Relaxed structures: Cs2AgYBr6

One point defect at a time was put into Cs2AgYBr6: Br vacancy; Cs interstitial; H interstitial. The perfect cell has 30 atoms. Its lattice was held, and the atoms relaxed.

A neutral Br vacancy in Cs2AgYBr6 (Fm-3m), 30-atom cell, spin-polarized, relaxed in PBEsol:
29
Lattice="0 5.5464 -5.5464 0 5.5464 5.5464 16.6391 -5.5464 0" pbc="T T T"
Br 11.229 0 -2.772
Cs 2.902 2.773 -2.773
Cs 8.176 2.773 -2.773
Cs 13.906 2.773 -2.773
Br 0.299 5.546 -2.82
Br 5.414 5.546 -2.799
Br 11.229 -2.772 0
Y 0.166 0 0
Ag 3.973 0 0
Br 8.41 0 0
Y 11.106 0 0
Br 13.947 0 0
Ag 16.626 0 0
Br 0.299 2.726 0
Br 5.414 2.747 0
Br 11.229 2.772 0
Br 2.738 5.546 0
Y 5.455 5.546 0
Br 8.237 5.546 0
Ag 11.077 5.546 0
Br 14.079 5.546 0
Br 5.414 8.345 0
Br 0.299 8.366 0
Br 11.229 0 2.772
Cs 2.902 2.773 2.773
Cs 8.176 2.773 2.773
Cs 13.906 2.773 2.773
Br 0.299 5.546 2.82
Br 5.414 5.546 2.799

A neutral Cs interstitial in Cs2AgYBr6 (Fm-3m), 30-atom cell, spin-polarized, relaxed in PBEsol:
{"group": "C2/m", "cell": {"a": 11.093, "b": 11.093, "c": 17.539, "beta": 108.43}, "sites": [["Ag", "2b", 0, 0.5, 0], ["Ag", "4i", 0.1882, 0, 0.3331], ["Br", "4g", 0, 0.2483, 0], ["Br", "4i", 0.0666, 0, 0.1647], ["Br", "4i", 0.0758, 0, 0.6731], ["Br", "4i", 0.0876, 0.5, 0.7056], ["Br", "4i", 0.118, 0.5, 0.162], ["Br", "4i", 0.2194, 0, 0.5055], ["Br", "4i", 0.2451, 0.5, 0.9853], ["Br", "8j", 0.1737, 0.2523, 0.3451], ["Cs", "2d", 0, 0.5, 0.5], ["Cs", "4h", 0, 0.1941, 0.5], ["Cs", "8j", 0.1629, 0.2441, 0.8404], ["Y", "2a", 0, 0, 0], ["Y", "4i", 0.1737, 0.5, 0.3261]]}

A neutral H interstitial in Cs2AgYBr6 (Fm-3m), 30-atom cell, spin-polarized, relaxed in PBEsol:
{"group": "C2/m", "cell": {"a": 11.093, "b": 11.093, "c": 17.539, "beta": 108.43}, "sites": [["Ag", "2b", 0, 0.5, 0], ["Ag", "4i", 0.168, 0, 0.3337], ["Br", "4g", 0, 0.2486, 0], ["Br", "4i", 0.0822, 0, 0.1657], ["Br", "4i", 0.0823, 0.5, 0.6685], ["Br", "4i", 0.0847, 0, 0.6678], ["Br", "4i", 0.085, 0.5, 0.1672], ["Br", "4i", 0.2487, 0, 0.5013], ["Br", "4i", 0.2488, 0, 0.0006], ["Br", "8j", 0.1674, 0.2514, 0.3332], ["Cs", "4h", 0, 0.2391, 0.5], ["Cs", "8j", 0.1665, 0.2501, 0.8337], ["H", "2d", 0, 0.5, 0.5], ["Y", "2a", 0, 0, 0], ["Y", "4i", 0.1665, 0.5, 0.3328]]}
